Tetragonal K2InGaTe4 from first principles

This crystal was derived from CuGaTe2 (I-42d) by replacing Cu by K, then replacing 50% of the Ga by In in an ordered pattern.

Method
HSE06: hybrid DFT (VASP), gave the structure
r2SCAN: meta-GGA DFT (VASP), relaxed for itself
SevenNet-0: machine-learned potential, relaxed for itself

Computing times, on virtual CPUs of a shared AMD EPYC server
Method | k-points | One run
HSE06 (VASP) | 2×2×2 | not given
r2SCAN (VASP) | 5×5×5 | not given
SCAN (GPAW) | 5×5×5 | 6.8 min on 8 CPUs
MVS (VASP) | 5×5×5 | not given
SevenNet-0 | n/a | under 1 s on 1 CPU
One run is the wall time to compute the 8-atom cell from scratch, at fixed geometry with those k-points, plus any analysis of its bands, orbitals and charges, which differs between methods. Semilocal runs correct the energies, forces and stresses of HSE06 (VASP) for a coarse k-mesh, and a single run's time leaves them out.

A machine-learned potential finds that this structure, once disturbed, distorts and gains at least 8 meV per atom. Spin-orbit coupling is left out of the properties listed below, though the crystal holds Te. The HSE06 k-mesh is coarse, which can put its gap about 0.05 eV off.

Structure
The crystal is tetragonal (I-4). Its primitive cell in fractional coordinates:
a, b, c = 7.499, 7.499, 7.499 Å; α, β, γ = 115.94°, 115.94°, 97.18°
K 0.75 0.25 0.5
K 0 0 0
In 0.25 0.75 0.5
Ga 0.5 0.5 0
Te 0.5495 0.6162 0.4093
Te 0.3838 0.7931 0.9333
Te 0.2069 0.1402 0.5907
Te 0.8598 0.4505 0.0667

Properties
Property | Method and value
Band gap (eV) | HSE06 gives 2.10, r2SCAN gives 1.70
Formation energy (eV/atom) | HSE06 gives −0.791, r2SCAN gives −0.824, SevenNet-0 gives −0.687
Volume per atom (Å³) | HSE06 gives 39.23, r2SCAN gives 38.57, SevenNet-0 gives 39.79
Harmonic-mean electron mass (m_e) | r2SCAN gives 0.308

In HSE06 the gap is direct; the valence edge is mainly Te p; the conduction edge is mainly Te p and Te s. PBEsol+D3(BJ) in the program VASP disagrees on the volume per atom, giving 34.17 Å³. MVS in the program VASP disagrees on the harmonic-mean electron mass, giving 0.442 m_e. The hybrid M06-SX in the program VASP has no result, as it failed a test of convergence.

Stability
At 0 K, HSE06 finds it unstable against strain.